Relaxed structures: Hf2ZrS4Te2

In Hf2ZrS4Te2, every Hf atom was replaced by V, Nb, Mo or Sn. Each began in the structure of Hf2ZrS4Te2, and the atoms and the lattice relaxed within its symmetry.

Hf2ZrS4Te2 (P-3m1), relaxed in rev-vdW-DF2 (VASP):
{"group": "P-3m1", "cell": {"a": 3.721, "c": 18.483}, "sites": [["Hf", "2c", 0, 0, 0.3484], ["S", "2d", "1/3", "2/3", 0.0779], ["S", "2d", "1/3", "2/3", 0.4203], ["Te", "2d", "1/3", "2/3", 0.7559], ["Zr", "1a", 0, 0, 0]]}

Hf2ZrS4Te2 (P-3m1), relaxed in vdW-DF3-opt2 (Quantum ESPRESSO):
{"group": "P-3m1", "cell": {"a": 3.719, "c": 18.441}, "sites": [["Hf", "2c", 0, 0, 0.3483], ["S", "2d", "1/3", "2/3", 0.078], ["S", "2d", "1/3", "2/3", 0.4203], ["Te", "2d", "1/3", "2/3", 0.756], ["Zr", "1a", 0, 0, 0]]}

V2ZrS4Te2 (P-3m1), spin-polarized, relaxed in rev-vdW-DF2 (VASP):
{"group": "P-3m1", "cell": {"a": 3.514, "c": 18.164}, "sites": [["S", "2d", "1/3", "2/3", 0.0846], ["S", "2d", "1/3", "2/3", 0.4223], ["Te", "2d", "1/3", "2/3", 0.7451], ["V", "2c", 0, 0, 0.3571], ["Zr", "1a", 0, 0, 0]]}

Nb2ZrS4Te2 (P-3m1), relaxed in rev-vdW-DF2 (VASP):
{"group": "P-3m1", "cell": {"a": 3.549, "c": 18.522}, "sites": [["Nb", "2c", 0, 0, 0.3505], ["S", "2d", "1/3", "2/3", 0.0823], ["S", "2d", "1/3", "2/3", 0.426], ["Te", "2d", "1/3", "2/3", 0.7544], ["Zr", "1a", 0, 0, 0]]}

Mo2ZrS4Te2 (P-3m1), unstable to distortion according to a learned potential, relaxed in rev-vdW-DF2 (VASP):
{"group": "P-3m1", "cell": {"a": 3.454, "c": 18.547}, "sites": [["Mo", "2c", 0, 0, 0.3532], ["S", "2d", "1/3", "2/3", 0.0845], ["S", "2d", "1/3", "2/3", 0.4279], ["Te", "2d", "1/3", "2/3", 0.7511], ["Zr", "1a", 0, 0, 0]]}

Sn2ZrS4Te2 (P-3m1), relaxed in rev-vdW-DF2 (VASP):
{"group": "P-3m1", "cell": {"a": 3.779, "c": 18.698}, "sites": [["S", "2d", "1/3", "2/3", 0.0755], ["S", "2d", "1/3", "2/3", 0.427], ["Sn", "2c", 0, 0, 0.3488], ["Te", "2d", "1/3", "2/3", 0.7562], ["Zr", "1a", 0, 0, 0]]}

Sn2ZrS4Te2 (P-3m1), relaxed in vdW-DF3-opt2 (Quantum ESPRESSO):
{"group": "P-3m1", "cell": {"a": 3.776, "c": 18.612}, "sites": [["S", "2d", "1/3", "2/3", 0.0757], ["S", "2d", "1/3", "2/3", 0.428], ["Sn", "2c", 0, 0, 0.3493], ["Te", "2d", "1/3", "2/3", 0.7561], ["Zr", "1a", 0, 0, 0]]}

V2ZrS4Te2 (P-3m1), held on the lattice of Hf2ZrS4Te2, spin-polarized, relaxed in r2SCAN+rVV10 (VASP):
{"group": "P-3m1", "cell": {"a": 3.743, "c": 18.633}, "sites": [["S", "2d", "1/3", "2/3", 0.0761], ["S", "2d", "1/3", "2/3", 0.4151], ["Te", "2d", "1/3", "2/3", 0.7368], ["V", "2c", 0, 0, 0.3619], ["Zr", "1a", 0, 0, 0]]}

V2ZrS4Te2 (P-3m1), held on the lattice of Hf2ZrS4Te2, spin-polarized, relaxed in rev-vdW-DF2 (VASP):
{"group": "P-3m1", "cell": {"a": 3.721, "c": 18.482}, "sites": [["S", "2d", "1/3", "2/3", 0.0778], ["S", "2d", "1/3", "2/3", 0.4151], ["Te", "2d", "1/3", "2/3", 0.7382], ["V", "2c", 0, 0, 0.361], ["Zr", "1a", 0, 0, 0]]}
